Trigonal ZnPb3S3Se from first principles

This crystal was built from MgPb3S3Se (R3m; itself made from Pb4S3Se by substitution) by replacing Mg by Zn.

Method
Structure relaxed by r2SCAN in the program VASP. Also run on that structure: the hybrid HSE06 (VASP). Relaxed separately: PBEsol (VASP).

Computing times, on virtual CPUs of a shared Intel Xeon server
Method | k-points | One run
r2SCAN (VASP) | 7×7×7 | 2.8 min on 4 CPUs
PBEsol (VASP) | 7×7×7 | 2.6 min on 1 CPU
LAK (VASP) | 7×7×7 | 15 min on 2 CPUs
rMS-RPBEl (VASP) | 7×7×7 | 6.3 min on 2 CPUs
HSE06 (VASP) | 4×4×4 | 8.3 min on 16 CPUs
One run is the wall time to compute the 8-atom cell from scratch, at fixed geometry with those k-points, plus any analysis of its bands, orbitals and charges, which differs between methods.

A machine-learned potential finds that this structure, once disturbed, distorts and gains at least 44 meV per atom. Spin-orbit coupling is left out of the properties listed below, though the crystal holds Pb. The formation energy's elemental references include the S8 molecule.

Structure
{"space_group": "R3m (No. 160, hexagonal axes)", "abc_angstrom": [4.078, 4.078, 40.693], "angles": [90, 90, 120], "sites": [["Zn", "3a", 0, 0, 0.8742], ["S", "3a", 0, 0, 0.2391], ["S", "3a", 0, 0, 0.5094], ["S", "3a", 0, 0, 0.7545], ["Se", "3a", 0, 0, 0.9971], ["Pb", "3a", 0, 0, 0.1315], ["Pb", "3a", 0, 0, 0.3774], ["Pb", "3a", 0, 0, 0.6169]]}

Properties
Property | Method and value
Band gap (eV) | r2SCAN gives 0.42, HSE06 gives 0.57, PBEsol gives 0.00
Formation energy (eV/atom) | r2SCAN gives −0.601, PBEsol gives −0.484
Volume per atom (Å³) | r2SCAN gives 24.42, PBEsol gives 23.59
Harmonic-mean electron mass (m_e) | r2SCAN gives 0.275
Harmonic-mean hole mass (m_e) | r2SCAN gives 0.20

In r2SCAN the gap is indirect; the valence edge is mainly S p and Pb s; the conduction edge is mainly Pb p.

Stability
At 0 K, the machine-learned potential SevenNet-l3i5 finds it unstable, with imaginary vibration at the zone centre (down to 28i cm⁻¹).